Relaxed structures: Mg2Pb2Se3Te

One point defect at a time was put into Mg2Pb2Se3Te: Mg vacancy (next to 5 Se and 1 Te); Se interstitial. The perfect cell has 32 atoms. Its lattice was held, and the atoms relaxed.

A neutral Mg vacancy (next to 5 Se and 1 Te) in Mg2Pb2Se3Te (P1), 32-atom cell, relaxed in r2SCAN:
31
Lattice="-6.9316 -6.2558 0.0185 -5.6533 2.0865 -7.4665 1.2795 -8.3411 -7.4834" pbc="T T T"
Se -6.34 -8.34 -14.347
Pb -8.077 -10.457 -13.023
Te -10.196 -8.406 -11.953
Te -3.282 -6.286 -11.974
Mg -5.081 -4.149 -10.797
Mg -5.202 -8.375 -10.739
Se -6.8 -10.59 -10.412
Se -6.774 -6.142 -10.392
Mg -1.809 -6.225 -9.332
Mg -8.762 -4.145 -9.304
Se -10.651 -6.129 -8.69
Se -3.591 -8.34 -8.634
Se -3.63 -4.262 -8.561
Pb -5.563 -6.218 -7.556
Pb -5.566 -2.055 -7.604
Pb -5.595 -10.429 -7.384
Se -0.724 -6.221 -6.851
Se -7.608 -4.185 -6.884
Se -7.399 -8.358 -6.126
Pb -9.429 -6.283 -5.791
Pb -2.477 -4.137 -5.724
Pb -2.429 -8.352 -5.584
Te -4.584 -2.061 -4.482
Te -4.564 -6.236 -4.449
Mg -6.553 -8.335 -3.56
Mg -6.381 -4.216 -3.307
Se -8.241 -6.228 -2.828
Se -1.253 -4.207 -2.837
Mg -3.148 -2.046 -1.821
Se -4.857 -4.141 -1.137
Pb -6.852 -6.273 -0.108

A neutral Mg vacancy (next to 5 Se and 1 Te) in Mg2Pb2Se3Te (P1), 32-atom cell, relaxed in PBEsol:
31
Lattice="-6.8851 -6.2267 0.0299 -5.6017 2.076 -7.2217 1.2844 -8.3029 -7.2517" pbc="T T T"
Se -6.199 -8.306 -13.694
Pb -8.044 -10.411 -12.629
Te -3.228 -6.275 -11.536
Te -10.065 -8.354 -11.428
Mg -5.173 -4.144 -10.752
Mg -5.235 -8.318 -10.605
Se -6.748 -10.544 -9.988
Se -6.795 -6.099 -10.043
Mg -1.725 -6.184 -8.982
Mg -8.615 -4.137 -8.957
Se -3.573 -8.311 -8.385
Se -10.541 -6.111 -8.395
Se -3.62 -4.225 -8.382
Pb -5.466 -2.06 -7.355
Pb -5.505 -6.193 -7.344
Pb -5.499 -10.369 -7.148
Se -7.473 -4.159 -6.501
Se -0.634 -6.202 -6.44
Se -7.337 -8.323 -6.015
Pb -9.352 -6.266 -5.584
Pb -2.503 -4.101 -5.601
Pb -2.498 -8.33 -5.477
Te -4.517 -6.21 -4.282
Te -4.525 -2.05 -4.293
Mg -6.497 -8.301 -3.483
Mg -6.384 -4.189 -3.336
Se -8.204 -6.207 -2.692
Se -1.288 -4.145 -2.736
Mg -3.038 -2.067 -1.713
Se -4.811 -4.133 -1.083
Pb -6.758 -6.231 -0.063

A neutral Se interstitial in Mg2Pb2Se3Te (P1), 32-atom cell, relaxed in r2SCAN:
33
Lattice="-6.9316 -6.2558 0.0185 -5.6533 2.0865 -7.4665 1.2795 -8.3411 -7.4834" pbc="T T T"
Se -6.26 -8.296 -14.465
Pb -8.042 -10.349 -13.222
Te -10.341 -8.264 -12.181
Te -3.38 -6.12 -12.133
Mg -5.035 -4.028 -10.897
Mg -4.649 -8.129 -10.784
Se -6.986 -11.532 -10.48
Se -6.985 -9.111 -10.491
Se -6.813 -5.915 -10.282
Mg -8.679 -4.148 -9.292
Mg -8.914 -8.205 -8.97
Mg -1.981 -6.175 -8.973
Se -10.488 -6.171 -8.676
Se -3.513 -4.074 -8.681
Se -3.407 -8.293 -8.544
Pb -5.647 -10.365 -7.6
Pb -5.598 -6.201 -7.523
Pb -5.592 -2.02 -7.512
Se -7.555 -4.133 -6.87
Se -7.553 -8.241 -6.717
Se -0.629 -6.183 -6.711
Pb -9.351 -6.145 -5.57
Pb -2.397 -4.108 -5.56
Pb -2.278 -8.384 -5.514
Te -4.456 -6.289 -4.546
Te -4.63 -2.047 -4.464
Mg -6.323 -8.358 -3.428
Mg -6.01 -4.344 -3.347
Se -8.076 -6.429 -2.96
Se -1.185 -4.106 -2.88
Mg -3.007 -2.027 -1.905
Se -4.684 -4.133 -1.117
Pb -6.895 -6.182 -0.104

A neutral Se interstitial in Mg2Pb2Se3Te (P1), 32-atom cell, relaxed in PBEsol:
33
Lattice="-6.8851 -6.2267 0.0299 -5.6017 2.076 -7.2217 1.2844 -8.3029 -7.2517" pbc="T T T"
Se -6.108 -8.247 -13.916
Pb -7.907 -10.272 -12.756
Te -10.191 -8.236 -11.669
Te -3.227 -6.04 -11.661
Mg -5.145 -4.028 -10.788
Mg -4.653 -8.038 -10.529
Se -6.905 -9.086 -10.065
Se -6.88 -11.507 -10.047
Se -6.77 -5.975 -9.931
Mg -8.563 -4.095 -8.947
Mg -8.876 -8.133 -8.688
Mg -1.955 -6.218 -8.691
Se -10.451 -6.104 -8.396
Se -3.503 -4.085 -8.422
Se -3.406 -8.299 -8.245
Pb -5.558 -10.343 -7.359
Pb -5.503 -6.185 -7.279
Pb -5.495 -2.01 -7.341
Se -7.418 -4.116 -6.533
Se -7.452 -8.217 -6.365
Se -0.57 -6.158 -6.345
Pb -9.328 -6.097 -5.454
Pb -2.471 -4.082 -5.493
Pb -2.285 -8.389 -5.398
Te -4.369 -6.307 -4.346
Te -4.567 -2.007 -4.309
Mg -6.423 -8.293 -3.551
Mg -5.964 -4.324 -3.359
Se -8.065 -6.328 -2.816
Se -1.23 -4.094 -2.799
Mg -2.952 -2.028 -1.826
Se -4.657 -4.097 -1.052
Pb -6.793 -6.121 -0.093
